Computed properties of SrGaAlTe4 (I222)

This crystal was modelled from BaGaAlTe4 (I222; itself made from SrGa2Te4 by substitution) by replacing Ba by Sr.

The geometry is from PBE (Quantum ESPRESSO, 50 Ry cutoff) under symmetry constraints. Single-point runs followed with the hybrid HSE06@PBE (GPAW). Values from the machine-learned potential MACE-MPA-0 follow a separate relaxation.

Computing times, on virtual CPUs of a shared server
Method | k-points | One run
PBE (Quantum ESPRESSO) | 5×5×5 | 2.9 min on 2 CPUs
HSE06@PBE (GPAW) | 3×3×3 | not given
MACE-MPA-0 | n/a | under 1 s on 1 CPU
One run is the wall time to compute the 7-atom cell from scratch, at fixed geometry with those k-points, plus any analysis of its bands, orbitals and charges, which differs between methods.

In a related crystal, the band gap still moved on a denser k-mesh. Spin-orbit coupling is left out of the properties listed below, though the crystal holds Te.

Property | PBE | HSE06@PBE | MACE-MPA-0
Band gap (eV) | 0.73 | 1.27 | n/a
Formation energy (eV/atom) | −0.785 | n/a | −0.814
Volume per atom (Å³) | 33.92 | n/a | 34.23
Bulk modulus (GPa) | n/a | n/a | 24

In PBE the gap is indirect; the valence edge is mainly Te p; the conduction edge is mainly Ga s and Te p. Local-orbital LDA in the program SIESTA disagrees on the volume per atom, giving 31.02 Å³.

At 0 K, MACE-MPA-0 finds no imaginary vibration in a supercell of 56 atoms.

The crystal is orthorhombic (I222). Its primitive cell in POSCAR format:
SrGaAlTe4
1.0
-3.3679 4.2107 4.1862
3.3679 -4.2107 4.1862
3.3679 4.2107 -4.1862
Al Ga Te Sr
1 1 4 1
Direct
0.5 0 0.5
0.5 0.5 0
0.1522 0.5775 0.079
0.4986 0.0733 0.921
0.5014 0.4225 0.5747
0.8478 0.9267 0.4253
0 0 0

Sr has 8 Te at 3.53 to 3.54 Å; Al has 4 Te at 2.66 Å; Ga has 4 Te at 2.67 Å.